Computed properties of Cd3Hg2S2Te3 (Imm2)

Cd3Hg2S2Te3 was built from Cd5S2Te3 (Imm2; itself made from CdTe by substitution) by replacing 40% of the Cd by Zn in an ordered pattern, then replacing Zn by Hg.

Method
r2SCAN: meta-GGA DFT (our DFT code), gave the structure
HSE06: hybrid DFT (our DFT code), relaxed for itself
PBEsol: plane-wave DFT (our DFT code), relaxed for itself

Computing times, on virtual CPUs of a shared AMD EPYC server
Method | k-points | One run
r2SCAN (our DFT code) | 6×6×6 | 3.1 min on 1 CPU
r2SCAN (VASP) | 6×6×6 | not given
PBEsol (our DFT code) | 6×6×6 | 1.9 min on 1 CPU
TASK (GPAW) | 6×6×6 | not given
HLE17 (VASP) | 6×6×6 | not given
HSE06 (our DFT code) | 4×4×4 | 61 s on 4 CPUs
PBE0-1/3 (VASP) | 4×4×4 | not given
One run is the wall time to compute the 10-atom cell from scratch, at fixed geometry with those k-points, plus any analysis of its bands, orbitals and charges, which differs between methods. Semilocal runs correct the energies, forces and stresses of HSE06 (our DFT code) for a coarse k-mesh, and a single run's time leaves them out.

Spin-orbit coupling is left out of the properties listed below, though the crystal holds Hg and Te. The formation energy's elemental references include the S8 molecule. The HSE06 k-mesh is coarse, which can put its gap about 0.05 eV off.

Structure
data_Cd3Hg2S2Te3
_symmetry_space_group_name_H-M 'Imm2'
_symmetry_Int_Tables_number 44
_cell_length_a 4.454
_cell_length_b 22.343
_cell_length_c 6.236
_cell_angle_alpha 90
_cell_angle_beta 90
_cell_angle_gamma 90
loop_
_atom_site_label
_atom_site_fract_x
_atom_site_fract_y
_atom_site_fract_z
S1 0 0.2064 0.7509
Hg1 0 0.1082 0.977
Cd1 0 0.2896 0.0369
Cd2 0.5 0 0.4695
Te1 0 0.3901 0.7534
Te2 0 0 0.7439

Properties
Property | r2SCAN | HSE06 | PBEsol
Band gap (eV) | 0.21 | 0.61 | 0.00
Formation energy (eV/atom) | −0.469 | −0.494 | −0.342
Volume per atom (Å³) | 31.03 | 31.07 | 30.16
Bulk modulus (GPa) | n/a | n/a | 47

The r2SCAN gap is so narrow that the bands may be crossed or inverted. PBE0-1/3 typically makes a semiconductor's gap 1.1 eV too wide. The hybrid PBE0-1/3 in the program VASP disagrees on the band gap, giving 1.67 eV. TASK in the program GPAW disagrees on the band gap, giving 0.87 eV.

Stability
At 0 K, r2SCAN finds no imaginary vibration at the zone centre.